Relaxed structures: La2AuZnSi2

Superlattices of La2AuZnSi2 and La2AuZnGe2 were built with (0001) interfaces. Each has n planes of Si and then n of Ge, and n was varied. Each stands free: its atoms and lattice relaxed, so the two kinds of layer share one in-plane lattice. The two pure crystals are given unstrained, in the same structure.

La2AuZnSi2 (P-6m2), relaxed in SOGGA (VASP):
{"group": "P-6m2", "cell": {"a": 4.243, "c": 8.499}, "sites": [["Au", "1c", "1/3", "2/3", 0], ["La", "2g", 0, 0, 0.2467], ["Si", "1d", "1/3", "2/3", 0.5], ["Si", "1e", "2/3", "1/3", 0], ["Zn", "1f", "2/3", "1/3", 0.5]]}

La2AuZnSiGe (P-6m2), 1 + 1 superlattice, relaxed in PBEsol (VASP):
{"group": "P-6m2", "cell": {"a": 4.282, "c": 8.543}, "sites": [["Au", "1a", 0, 0, 0], ["Ge", "1b", 0, 0, 0.5], ["La", "2i", "2/3", "1/3", 0.244], ["Si", "1c", "1/3", "2/3", 0], ["Zn", "1d", "1/3", "2/3", 0.5]]}

La2AuZnSiGe (P-6m2), 1 + 1 superlattice, relaxed in SOGGA (VASP):
{"group": "P-6m2", "cell": {"a": 4.273, "c": 8.477}, "sites": [["Au", "1a", 0, 0, 0], ["Ge", "1b", 0, 0, 0.5], ["La", "2i", "2/3", "1/3", 0.2441], ["Si", "1c", "1/3", "2/3", 0], ["Zn", "1d", "1/3", "2/3", 0.5]]}

La2AuZnSiGe (P3m1), 2 + 2 superlattice, relaxed in PBEsol (VASP):
{"group": "P3m1", "cell": {"a": 4.301, "c": 16.947}, "sites": [["Au", "1b", "1/3", "2/3", 0.5076], ["Au", "1b", "1/3", "2/3", 0.9982], ["Ge", "1b", "1/3", "2/3", 0.2503], ["Ge", "1c", "2/3", "1/3", 0.4902], ["La", "1a", 0, 0, 0.1216], ["La", "1a", 0, 0, 0.378], ["La", "1a", 0, 0, 0.6236], ["La", "1a", 0, 0, 0.8777], ["Si", "1b", "1/3", "2/3", 0.75], ["Si", "1c", "2/3", "1/3", 0.0028], ["Zn", "1c", "2/3", "1/3", 0.2483], ["Zn", "1c", "2/3", "1/3", 0.7518]]}

La2AuZnSiGe (P3m1), 2 + 2 superlattice, relaxed in SOGGA (VASP):
{"group": "P3m1", "cell": {"a": 4.299, "c": 16.743}, "sites": [["Au", "1b", "1/3", "2/3", 0.5072], ["Au", "1b", "1/3", "2/3", 0.9983], ["Ge", "1b", "1/3", "2/3", 0.2501], ["Ge", "1c", "2/3", "1/3", 0.4906], ["La", "1a", 0, 0, 0.1214], ["La", "1a", 0, 0, 0.378], ["La", "1a", 0, 0, 0.6235], ["La", "1a", 0, 0, 0.8779], ["Si", "1b", "1/3", "2/3", 0.75], ["Si", "1c", "2/3", "1/3", 0.0026], ["Zn", "1c", "2/3", "1/3", 0.2486], ["Zn", "1c", "2/3", "1/3", 0.7518]]}

La2AuZnGe2 (P-6m2), relaxed in PBEsol (VASP):
{"group": "P-6m2", "cell": {"a": 4.355, "c": 8.387}, "sites": [["Au", "1c", "1/3", "2/3", 0], ["Ge", "1d", "1/3", "2/3", 0.5], ["Ge", "1e", "2/3", "1/3", 0], ["La", "2g", 0, 0, 0.2436], ["Zn", "1f", "2/3", "1/3", 0.5]]}

La2AuZnGe2 (P-6m2), relaxed in SOGGA11 (VASP):
{"group": "P-6m2", "cell": {"a": 4.401, "c": 8.722}, "sites": [["Au", "1c", "1/3", "2/3", 0], ["Ge", "1d", "1/3", "2/3", 0.5], ["Ge", "1e", "2/3", "1/3", 0], ["La", "2g", 0, 0, 0.2392], ["Zn", "1f", "2/3", "1/3", 0.5]]}

La2AuZnGe2 (P-6m2), relaxed in SOGGA (VASP):
{"group": "P-6m2", "cell": {"a": 4.351, "c": 8.287}, "sites": [["Au", "1c", "1/3", "2/3", 0], ["Ge", "1d", "1/3", "2/3", 0.5], ["Ge", "1e", "2/3", "1/3", 0], ["La", "2g", 0, 0, 0.2436], ["Zn", "1f", "2/3", "1/3", 0.5]]}
